Trigonal Mg5NdCr4 from first principles

The starting structure is that of Mg5SmSb4 (P-3m1), with Sm replaced by Nd, and Sb replaced by Cr.

Method
VASP relaxed the atoms and the lattice in PBE, with PBE PAW potentials (Mg, Cr_pv, Nd_3), a 520 eV cutoff, Gaussian smearing of 0.1 eV and 6×6×2 k-points along the computed cell's own vectors. The spins are collinear and spin–orbit coupling is left out, so no moment has an orbital part. An atom's moment is the part within a sphere round it, so the atoms' moments needn't add up to the cell's. In a test, such moments on V to Ni lay typically 0.2 to 0.4 μB from measured ordered moments. In a test, a search of spin orders like the one below ended with antiparallel spins for three in four known antiferromagnets, and with parallel ones for seven in eight ferromagnets.

Computing times, on virtual CPUs of a shared Intel Xeon server
Method | k-points | Work | Runs | Total CPU time
PBE (VASP) | 6×6×2 | 1 cell of 10 atoms, relaxed | 9 | 2.2 h
A total includes any relaxation, mostly from another method's geometry, and further runs for band edges, spin states, other properties or references, whose cells and meshes can differ.

A machine-learned potential finds that the relaxed structure, once disturbed, distorts and gains about 213 meV per atom or more. The atoms moved far, or the cell changed much in shape, as it relaxed. So its bonds may not be those of the starting structure. The 4f electrons of Nd are frozen in the core, as in Nd³⁺, so no computed moment includes theirs. By Hund's rules the free ion has 3.27 μB, from spin and orbit together, and a crystal's field can lower that. The PBE formation energy is against the pure elements, each relaxed by the same method, and has no fitted corrections. In a test on known compounds, such values lay typically 0.05 eV per atom from measured enthalpies, and over 0.18 in one case of ten.

Structure
The crystal is trigonal (P-3m1). Its 10-atom cell in extended XYZ format, in Å:
10
Lattice="4.8342 0 0 -2.4171 4.1866 0 0 0 11.3496" pbc="T T T"
Mg 0 2.791 3.513
Mg 2.417 1.396 7.837
Mg 0 0 5.675
Mg 0 2.791 9.238
Mg 2.417 1.396 2.112
Cr 0 2.791 0.661
Cr 2.417 1.396 10.689
Cr 0 2.791 6.22
Cr 2.417 1.396 5.13
Nd 0 0 0

Spin moments in μB, without the 4f electrons of Nd, in the same order of atoms:
PBE: 0.00 0.00 0.00 0.00 0.00 3.39 −3.39 3.67 −3.67 0.00

Results
Property | Method and value
Net spin moment of the 10-atom cell, without the 4f electrons of Nd | PBE gives 0.00 μB
Formation energy | PBE gives 0.522 eV/atom
Volume | PBE gives 22.97 Å³ per atom

In PBE the state given has antiparallel spins that cancel, and no gap or one of under 0.1 eV. Its spins started with sizes of 3 μB on Cr. The crystal was first relaxed from a start with parallel spins, and two other patterns of signs were then tried at that geometry. The lower lay 185 meV per atom of Cr below the first state, so it was relaxed in its turn and is the one given. The first had parallel spins, with a net moment of 16.30 μB for this cell. An order that wasn't tried may lie lower. The relaxation kept the symmetry of the atoms and their starting spins. Any distortions of under 0.02 Å were then averaged out.

As the formation energy is positive, the crystal is unstable against its elements in this method.